Relaxed structures: FeAsS

In FeAsS, one As atom in 12 was replaced by Se or Sn. All runs used one cell of 36 atoms, in which the atoms and the lattice relaxed.

Se substituting for As in FeAsS (P21/c), 1 in 12, spin-polarized, relaxed in PBEsol:
36
Lattice="5.6601 5.5799 0.0172 2.1326 -5.5858 -5.2721 -3.5376 5.5841 -5.2853" pbc="T T T"
As 0.32 0.733 -9.88
Fe 2.413 5.616 -8.984
S 4.437 4.838 -8.825
Se 1.466 3.528 -8.583
As -0.761 2.044 -7.227
As 4.918 2.051 -7.222
S 1.956 0.736 -6.972
S 1.954 6.325 -6.976
Fe 3.963 -0.053 -6.829
Fe 3.958 5.527 -6.821
Fe 1.356 -2.846 -6.355
Fe 1.34 2.745 -6.371
Fe 1.351 8.321 -6.339
S 3.362 -2.05 -6.207
S -2.305 3.539 -6.215
S 3.373 3.532 -6.185
As 0.397 -0.745 -5.951
As 0.384 4.849 -5.948
As 3.855 0.743 -4.593
As 3.86 6.318 -4.586
S 0.896 2.052 -4.351
S 0.933 7.586 -4.367
S 6.563 2.04 -4.325
Fe 2.914 -2.742 -4.173
Fe 2.908 2.842 -4.183
Fe 2.889 8.425 -4.192
Fe 0.295 0.052 -3.716
Fe 0.291 5.648 -3.716
S 2.292 -0.738 -3.562
S 2.303 4.835 -3.558
As -0.667 3.53 -3.321
As 5.001 3.527 -3.296
As 2.789 2.054 -1.949
S -0.174 0.749 -1.709
Fe 1.83 -0.051 -1.556
As 3.931 4.847 -0.682

Sn substituting for As in FeAsS (P21/c), 1 in 12, spin-polarized, relaxed in PBEsol:
36
Lattice="5.7054 5.6293 -0.0149 2.1467 -5.6022 -5.2752 -3.5132 5.6105 -5.2797" pbc="T T T"
As 0.373 0.757 -9.877
Fe 2.553 5.774 -9.006
S 4.515 4.89 -8.873
Sn 1.52 3.583 -8.633
As 4.98 2.081 -7.255
As -0.707 2.069 -7.245
S 1.994 0.761 -6.971
S 2.027 6.388 -7.012
Fe 4.024 5.583 -6.867
Fe 4.008 -0.033 -6.845
Fe 1.372 -2.836 -6.36
Fe 1.437 8.38 -6.378
Fe 1.386 2.735 -6.263
S 3.398 -2.048 -6.202
S -2.265 3.556 -6.222
S 3.386 3.56 -6.225
As 0.414 -0.733 -5.958
As 0.436 4.86 -5.953
As 3.91 0.767 -4.605
As 3.925 6.368 -4.618
S 6.561 2.122 -4.385
S 1.009 7.615 -4.398
S 0.916 2.057 -4.306
Fe 2.826 -2.768 -4.246
Fe 2.932 2.868 -4.193
Fe 2.98 8.476 -4.238
Fe 0.31 0.06 -3.699
Fe 0.341 5.661 -3.713
S 2.312 -0.751 -3.583
S 2.346 4.869 -3.569
As -0.642 3.552 -3.311
As 5.027 3.587 -3.333
As 2.828 2.068 -1.959
S -0.163 0.755 -1.706
Fe 1.852 -0.049 -1.571
As 3.98 4.894 -0.681
